Relaxed structures: Nb3S

In Nb3S, a fraction x of the S atoms was replaced by Se. Every composition used one cell of 16 atoms with 4 of these sites, and the atoms and the lattice relaxed.

Nb12SeS3 (Fm-3), unstable to distortion according to a learned potential, relaxed in PBEsol (GPAW):
{"group": "Fm-3", "cell": {"a": 10.042}, "sites": [["Nb", "48h", 0, 0.2482, 0.3746], ["S", "4b", 0, 0, 0.5], ["S", "8c", 0.25, 0.25, 0.25], ["Se", "4a", 0, 0, 0]]}

Nb6SeS (Pm-3), relaxed in r2SCAN (our DFT code):
{"group": "Pm-3", "cell": {"a": 5.1}, "sites": [["Nb", "6f", 0, 0.5, 0.2513], ["S", "1b", 0.5, 0.5, 0.5], ["Se", "1a", 0, 0, 0]]}

Nb6SeS (Pm-3), relaxed in PBEsol (GPAW):
{"group": "Pm-3", "cell": {"a": 5.043}, "sites": [["Nb", "6f", 0, 0.5, 0.2515], ["S", "1b", 0.5, 0.5, 0.5], ["Se", "1a", 0, 0, 0]]}

Nb12Se3S (Fm-3), relaxed in PBEsol (GPAW):
{"group": "Fm-3", "cell": {"a": 10.13}, "sites": [["Nb", "48h", 0, 0.1246, 0.252], ["S", "4b", 0, 0, 0.5], ["Se", "4a", 0, 0, 0], ["Se", "8c", 0.25, 0.25, 0.25]]}
